Crystal record: LaIr2Zn2 (I4/mmm)

This crystal was derived from LaIr2Ga2 (I4/mmm) by replacing Ga by Zn.

Method
Structure relaxed by r2SCAN in a DFT program. Relaxed separately: PBEsol.

Computing times, on virtual CPUs of a shared AMD EPYC server
Method | k-points | One run
r2SCAN | 9×9×9 | 31 s on 1 CPU
PBEsol | 9×9×9 | 26 s on 1 CPU
r2SCAN+SOC | 9×9×9 | 79 s on 1 CPU
HSE06 | 7×7×7 | 41 s on 4 CPUs
HISS+SOC | 7×7×7 | 3 min on 12 CPUs
One run is the wall time to compute the 5-atom cell from scratch, at fixed geometry with those k-points, plus any analysis of its bands, orbitals and charges, which differs between methods.

The plasma energy is the unscreened one, from the bands' slopes on the Fermi surface, which was sampled on a fine grid of its own, and not on the k-mesh. It is not the plasmon's energy, which is shifted by transitions between bands. Among metals that have been measured, Drude fits to optical data mostly come within 10% of such values for simple and noble metals. They are up to about 40% lower for transition metals and their compounds, and lower still for strongly correlated ones. The mean over directions is a root mean square. Spin-orbit coupling can matter with Ir: in tests on metals with 5d elements, it lowered the plasma energy by 5% typically and 17% at most. The product ρλ of resistivity and mean free path follows from the Fermi surface alone, which was sampled on a fine grid of its own, and not on the k-mesh. It assumes one mean free path λ for all electrons, and gives neither ρ nor λ by itself. The smaller it is, the less resistivity a thin film's or wire's surfaces add. As a guide to real films it is rough: among metals that have been measured, fits to resistivity against thickness match it for some, and are larger for most, at times tenfold. The mean over directions is a harmonic one. Spin-orbit coupling can matter with Ir: in tests on W and Pt, it raised ρλ by 10 to 25%.

Structure
The crystal is tetragonal (I4/mmm). Its primitive cell in POSCAR format:
LaIr2Zn2
1.0
0 -4.4514 0
-4.4514 0 0
2.2257 -2.2257 -4.6732
Zn La Ir
2 1 2
Direct
0.3692 0.6308 0.2616
0.6308 0.3692 0.7384
0 0 0
0.75 0.75 0.5
0.25 0.25 0.5

Properties
Method | Formation energy (eV/atom) | Volume per atom (Å³) | Drude plasma energy (mean over directions), in eV | Resistivity times mean free path, ρλ (mean over directions), in 10⁻¹⁶ Ω m²
r2SCAN | −0.451 | 18.52 | 4.08 | 16.6
PBEsol | −0.326 | 18.07 | 4.07 | 15.8

It has no band gap in r2SCAN. It has none in HSE06 or HISS+SOC either.

Stability
At 0 K, PBEsol finds an imaginary vibration in a supercell of 135 atoms, which may only come from too few k-points.